Relaxed structures: Cr4Zn2CN

In Cr4Zn2CN, every N atom was replaced by O, P, S or As. Each began in the structure of Cr4Zn2CN, and the atoms and the lattice relaxed within its symmetry.

Cr4Zn2CN (P-3m1), relaxed in r2SCAN:
{"group": "P-3m1", "cell": {"a": 2.793, "c": 12.762}, "sites": [["C", "1a", 0, 0, 0], ["Cr", "2d", "1/3", "2/3", 0.0833], ["Cr", "2d", "1/3", "2/3", 0.417], ["N", "1b", 0, 0, 0.5], ["Zn", "2d", "1/3", "2/3", 0.7495]]}

Cr4Zn2CN (P-3m1), relaxed in HSE06:
{"group": "P-3m1", "cell": {"a": 2.79, "c": 12.664}, "sites": [["C", "1a", 0, 0, 0], ["Cr", "2d", "1/3", "2/3", 0.082], ["Cr", "2d", "1/3", "2/3", 0.4196], ["N", "1b", 0, 0, 0.5], ["Zn", "2d", "1/3", "2/3", 0.7483]]}

Cr4Zn2CO (P-3m1), not the ground state, unstable to distortion according to a learned potential, relaxed in r2SCAN (doubtful):
{"group": "P-3m1", "cell": {"a": 2.698, "c": 13.522}, "sites": [["C", "1a", 0, 0, 0], ["Cr", "2d", "1/3", "2/3", 0.0821], ["Cr", "2d", "1/3", "2/3", 0.4009], ["O", "1b", 0, 0, 0.5], ["Zn", "2d", "1/3", "2/3", 0.7566]]}

Cr4Zn2CO (P-3m1), not the ground state, unstable to distortion according to a learned potential, relaxed in HSE06 (doubtful):
{"group": "P-3m1", "cell": {"a": 2.689, "c": 13.558}, "sites": [["C", "1a", 0, 0, 0], ["Cr", "2d", "1/3", "2/3", 0.0795], ["Cr", "2d", "1/3", "2/3", 0.4013], ["O", "1b", 0, 0, 0.5], ["Zn", "2d", "1/3", "2/3", 0.756]]}

Cr4Zn2CP (P-3m1), spin-polarized, relaxed in PBEsol:
{"group": "P-3m1", "cell": {"a": 2.744, "c": 14.076}, "sites": [["C", "1a", 0, 0, 0], ["Cr", "2d", "1/3", "2/3", 0.0761], ["Cr", "2d", "1/3", "2/3", 0.3769], ["P", "1b", 0, 0, 0.5], ["Zn", "2d", "1/3", "2/3", 0.7716]]}

Cr4Zn2CP (P-3m1), spin-polarized, relaxed in r2SCAN (doubtful):
{"group": "P-3m1", "cell": {"a": 2.982, "c": 13.467}, "sites": [["C", "1a", 0, 0, 0], ["Cr", "2d", "1/3", "2/3", 0.0723], ["Cr", "2d", "1/3", "2/3", 0.382], ["P", "1b", 0, 0, 0.5], ["Zn", "2d", "1/3", "2/3", 0.7724]]}

Cr4Zn2CP (P-3m1), spin-polarized, relaxed in HSE06 (doubtful):
{"group": "P-3m1", "cell": {"a": 3.01, "c": 13.951}, "sites": [["C", "1a", 0, 0, 0], ["Cr", "2d", "1/3", "2/3", 0.0716], ["Cr", "2d", "1/3", "2/3", 0.3826], ["P", "1b", 0, 0, 0.5], ["Zn", "2d", "1/3", "2/3", 0.7717]]}

Cr4Zn2CS (P-3m1), spin-polarized, not the ground state, relaxed in r2SCAN (doubtful):
{"group": "P-3m1", "cell": {"a": 3.015, "c": 13.412}, "sites": [["C", "1a", 0, 0, 0], ["Cr", "2d", "1/3", "2/3", 0.0719], ["Cr", "2d", "1/3", "2/3", 0.3823], ["S", "1b", 0, 0, 0.5], ["Zn", "2d", "1/3", "2/3", 0.7724]]}

Cr4Zn2CAs (P-3m1), spin-polarized, relaxed in r2SCAN (doubtful):
{"group": "P-3m1", "cell": {"a": 2.956, "c": 14.277}, "sites": [["As", "1b", 0, 0, 0.5], ["C", "1a", 0, 0, 0], ["Cr", "2d", "1/3", "2/3", 0.0697], ["Cr", "2d", "1/3", "2/3", 0.3624], ["Zn", "2d", "1/3", "2/3", 0.7842]]}
